Relaxed structures: BiSbSeTe2

Sheets with different numbers of (0001) layers were taken from layered BiSbSeTe2, stacked as in the bulk. Each sheet stands free in vacuum, and its atoms and in-plane lattice relaxed.

BiSbSeTe2 (R3m), relaxed in PBE+D3(BJ) (VASP):
{"group": "R3m", "cell": {"a": 4.245, "c": 29.356}, "sites": [["Bi", "3a", 0, 0, 0.5987], ["Sb", "3a", 0, 0, 0.4045], ["Se", "3a", 0, 0, 0.7874], ["Te", "3a", 0, 0, 0.0053], ["Te", "3a", 0, 0, 0.2041]]}

A sheet of BiSbSeTe2 (R3m), 1 layer, relaxed in PBE+D3(BJ) (VASP):
5
Lattice="4.2131 0 0 -2.1065 3.6486 0 0 0 20.3332" pbc="T T F"
Se 2.107 1.216 6.482
Sb 0 2.432 7.921
Te 0 0 9.917
Bi 2.107 1.216 12.038
Te 0 2.432 13.86

A sheet of BiSbSeTe2 (R3m), 2 layers, relaxed in PBE+D3(BJ) (VASP):
10
Lattice="4.2281 0 0 -2.1141 3.6617 0 0 0 30.1126" pbc="T T F"
Se 2.114 1.221 6.461
Sb 0 2.441 7.886
Te 0 0 9.881
Bi 2.114 1.221 11.992
Te 0 2.441 13.815
Se 0 0 16.301
Sb 2.114 1.221 17.757
Te 0 2.441 19.729
Bi 0 0 21.849
Te 2.114 1.221 23.661

A sheet of BiSbSeTe2 (R3m), 3 layers, relaxed in PBE+D3(BJ) (VASP):
15
Lattice="4.2337 0 0 -2.1168 3.6665 0 0 0 39.8921" pbc="T T F"
Se 2.117 1.222 6.445
Sb 0 2.444 7.867
Te 0 0 9.859
Bi 2.117 1.222 11.97
Te 0 2.444 13.792
Se 0 0 16.274
Sb 2.117 1.222 17.722
Te 0 2.444 19.694
Bi 0 0 21.815
Te 2.117 1.222 23.632
Se 0 2.444 26.102
Sb 0 0 27.556
Te 2.117 1.222 29.523
Bi 0 2.444 31.642
Te 0 0 33.45
